Relaxed structures: HgVO3

In HgVO3, a fraction x of the Hg atoms was replaced by Cd. Every composition used one cell of 10 atoms with 2 of these sites, and the atoms and the lattice relaxed.

HgVO3 (P-1), relaxed in rev-vdW-DF2 (VASP) (doubtful):
{"group": "P-1", "cell": {"a": 3.587, "b": 4.824, "c": 8.688, "alpha": 86.63, "beta": 78.16, "gamma": 89.38}, "sites": [["Hg", "2i", 0.2817, 0.1832, 0.5769], ["O", "2i", 0.0761, 0.4806, 0.3283], ["O", "2i", 0.187, 0.0405, 0.1547], ["O", "2i", 0.2932, 0.5215, 0.9099], ["V", "2i", 0.189, 0.3777, 0.1362]]}

HgVO3 (P-1), relaxed in r2SCAN+D3(BJ) (VASP):
{"group": "P-1", "cell": {"a": 3.572, "b": 4.7, "c": 8.609, "alpha": 92.2, "beta": 100.69, "gamma": 90.18}, "sites": [["Hg", "2i", 0.2828, 0.1833, 0.4218], ["O", "2i", 0.0934, 0.4854, 0.6721], ["O", "2i", 0.1881, 0.0342, 0.8487], ["O", "2i", 0.2894, 0.5198, 0.0905], ["V", "2i", 0.1939, 0.3778, 0.8647]]}

HgVO3 (P-1), relaxed in HSE06+D3(BJ) (VASP):
{"group": "P-1", "cell": {"a": 3.564, "b": 4.768, "c": 8.553, "alpha": 87.67, "beta": 79.21, "gamma": 89.1}, "sites": [["Hg", "2i", 0.2813, 0.1832, 0.5775], ["O", "2i", 0.0942, 0.491, 0.326], ["O", "2i", 0.1969, 0.0469, 0.1519], ["O", "2i", 0.2888, 0.5218, 0.9104], ["V", "2i", 0.196, 0.3804, 0.1351]]}

HgVO3 (P-1), relaxed in LDA+U (SIESTA):
{"group": "P-1", "cell": {"a": 3.541, "b": 4.547, "c": 8.245, "alpha": 91.04, "beta": 96.14, "gamma": 91.03}, "sites": [["Hg", "2i", 0.274, 0.1764, 0.4153], ["O", "2i", 0.1637, 0.4978, 0.6624], ["O", "2i", 0.2059, 0.0207, 0.8417], ["O", "2i", 0.2732, 0.515, 0.0945], ["V", "2i", 0.2141, 0.3772, 0.8608]]}

CdHgV2O6 (P1), relaxed in r2SCAN+D3(BJ) (VASP):
10
Lattice="3.4935 0.6739 -0.3435 0.7887 5.3418 -0.19 -2.5708 -1.3247 8.482" pbc="T T T"
O 2.885 3.284 0.407
V 1.12 3.261 1.012
O 0.855 4.833 1.392
O 1.428 2.393 2.457
Cd -0.012 0.85 3.385
Hg -0.502 4.066 4.621
O -0.009 1.871 5.424
O 0.549 -0.331 6.786
V 0.263 1.25 6.982
O -1.513 1.305 7.619

CdHgV2O6 (P1), relaxed in HSE06+D3(BJ) (VASP):
10
Lattice="3.4835 0.6546 -0.3417 0.7605 5.3364 -0.1614 -2.5677 -1.2671 8.4315" pbc="T T T"
O 2.863 3.293 0.403
V 1.108 3.264 1.012
O 0.854 4.812 1.405
O 1.415 2.388 2.429
Cd -0.026 0.852 3.367
Hg -0.547 4.056 4.632
O -0.017 1.892 5.402
O 0.525 -0.263 6.797
V 0.248 1.299 6.955
O -1.524 1.371 7.581

CdVO3 (P-1), relaxed in HSE06+D3(BJ) (VASP):
{"group": "P-1", "cell": {"a": 3.501, "b": 4.81, "c": 8.136, "alpha": 88.43, "beta": 87.1, "gamma": 87.93}, "sites": [["Cd", "2i", 0.2199, 0.808, 0.417], ["O", "2i", 0.2394, 0.4909, 0.0951], ["O", "2i", 0.2459, 0.9451, 0.8349], ["O", "2i", 0.2909, 0.492, 0.6603], ["V", "2i", 0.2619, 0.614, 0.856]]}

CdVO3 (P-1), relaxed in LDA+U (SIESTA):
{"group": "P-1", "cell": {"a": 3.461, "b": 4.68, "c": 8.062, "alpha": 92.98, "beta": 90.92, "gamma": 92.9}, "sites": [["Cd", "2i", 0.2474, 0.1793, 0.4124], ["O", "2i", 0.1995, 0.0372, 0.8203], ["O", "2i", 0.2466, 0.5046, 0.6507], ["O", "2i", 0.2543, 0.4957, 0.0985], ["V", "2i", 0.2347, 0.3864, 0.8502]]}
